Relaxed structures: Zn3As2S2Cl8

Hydrostatic pressure was applied to Zn3As2S2Cl8. The atoms and the lattice relaxed at each pressure.

Zn3As2S2Cl8 (C2/m), at 1 GPa, relaxed in PBEsol (VASP):
{"group": "C2/m", "cell": {"a": 11.874, "b": 7.073, "c": 8.482, "beta": 114.25}, "sites": [["As", "4i", 0.1054, 0, 0.3909], ["Cl", "4h", 0, 0.2389, 0.5], ["Cl", "4i", 0.0701, 0, 0.8584], ["Cl", "8j", 0.1745, 0.2617, 0.2628], ["S", "4i", 0.1299, 0.5, 0.8737], ["Zn", "2b", 0, 0.5, 0], ["Zn", "4e", 0.25, 0.25, 0]]}

Zn3As2S2Cl8 (C2/m), at 2 GPa, relaxed in PBEsol (VASP):
{"group": "C2/m", "cell": {"a": 11.794, "b": 7.012, "c": 8.383, "beta": 115.12}, "sites": [["As", "4i", 0.1094, 0, 0.3982], ["Cl", "4h", 0, 0.2402, 0.5], ["Cl", "4i", 0.0679, 0, 0.8601], ["Cl", "8j", 0.1778, 0.264, 0.2674], ["S", "4i", 0.1275, 0.5, 0.8692], ["Zn", "2b", 0, 0.5, 0], ["Zn", "4e", 0.25, 0.25, 0]]}

Zn3As2S2Cl8 (C2/m), at 4 GPa, relaxed in PBEsol (VASP):
{"group": "C2/m", "cell": {"a": 11.655, "b": 6.919, "c": 8.251, "beta": 115.84}, "sites": [["As", "4i", 0.1137, 0, 0.4059], ["Cl", "4h", 0, 0.2429, 0.5], ["Cl", "4i", 0.0664, 0, 0.8622], ["Cl", "8j", 0.1807, 0.2666, 0.2704], ["S", "4i", 0.1246, 0.5, 0.8629], ["Zn", "2b", 0, 0.5, 0], ["Zn", "4e", 0.25, 0.25, 0]]}
